Relaxed structures: Zn2GeSiN4

In Zn2GeSiN4, a fraction x of the Ge atoms was replaced by Sn. Every composition used one cell of 16 atoms with 2 of these sites, and the atoms and the lattice relaxed.

Zn4SnGeSi2N8 (P1), relaxed in PBE (GPAW):
16
Lattice="5.2322 -0.0019 0.0029 -0.0024 6.4973 0.0085 0.0031 0.0071 5.4833" pbc="T T T"
Si 0.009 3.997 0.438
N 1.759 4.022 0.438
Zn 5.221 0.876 0.496
N 2.03 0.862 0.567
N 4.689 3.848 2.152
Ge 2.597 0.884 2.338
Zn 2.613 3.994 2.274
N 4.495 0.994 2.471
N 2.035 5.764 3.122
N 1.756 2.35 3.155
Si 5.213 2.465 3.178
Zn 5.219 5.652 3.163
N 4.686 2.642 4.887
Zn 2.627 2.474 5.001
Sn 2.616 5.671 5.083
N 4.679 5.522 5.202
